Crystal record: Ba3SrZr2Hf2O12 (I4mm)

This crystal was modelled from Ba2ZrSnO6 (P4/mmm; itself made from BaZrO3 by substitution) by replacing 25% of the Ba by Sr in an ordered pattern, then replacing Sn by Hf.

How was it computed?
PBEsol: plane-wave DFT, gave the structure
HSE06: hybrid DFT, at the PBEsol geometry
SevenNet-0: machine-learned potential, relaxed for itself
r2SCAN: meta-GGA DFT, at the PBEsol geometry

Computing times, on virtual CPUs of a shared Intel Xeon (Granite Rapids) server
Method | k-points | One run
PBEsol | 6×6×6 | 2.6 min on 1 CPU
r2SCAN | 6×6×6 | 3.1 min on 4 CPUs
HSE06 | 3×3×3 | 2.3 min on 4 CPUs
SevenNet-0 | n/a | under 1 s on 1 CPU
One run is the wall time to compute the 20-atom cell from scratch, at fixed geometry with those k-points, plus any analysis of its bands, orbitals and charges, which differs between methods.

Where are the atoms?
The crystal is tetragonal, I4mm (No. 107), with a = 5.878 Å, c = 16.625 Å. Its sites are O 4b (0, 1/2, 0.3754), 8c (0.248, 0.248, 0.2513), 4b (0, 1/2, 0.1244), 8c (0.248, 0.248, 0.4984); Zr 4b (0, 1/2, 0.2508); Hf 4b (0, 1/2, 0.4994); Sr 2a (0, 0, 0.3762); Ba 2a (0, 0, 0.8753), 2a (0, 0, 0.1260), 2a (0, 0, 0.6240). Hf has 6 O at 2.06 to 2.08 Å; Zr has 6 O at 2.07 to 2.10 Å.

What does the calculation predict?
Property | Method and value
Band gap (eV) | PBEsol gives 3.33, HSE06 gives 4.91, r2SCAN gives 3.94
Formation energy (eV/atom) | PBEsol gives −3.390, SevenNet-0 gives −3.336
Volume per atom (Å³) | PBEsol gives 14.36, SevenNet-0 gives 14.96
Harmonic-mean electron mass (m_e) | PBEsol gives 0.496, r2SCAN gives 0.520

In PBEsol the gap is nearly direct; the valence edge is mainly O p; the conduction edge is mainly Zr d.

What is known of its stability?
At 0 K, SevenNet-0 finds it unstable, with imaginary vibration at the zone centre (down to 80i cm⁻¹).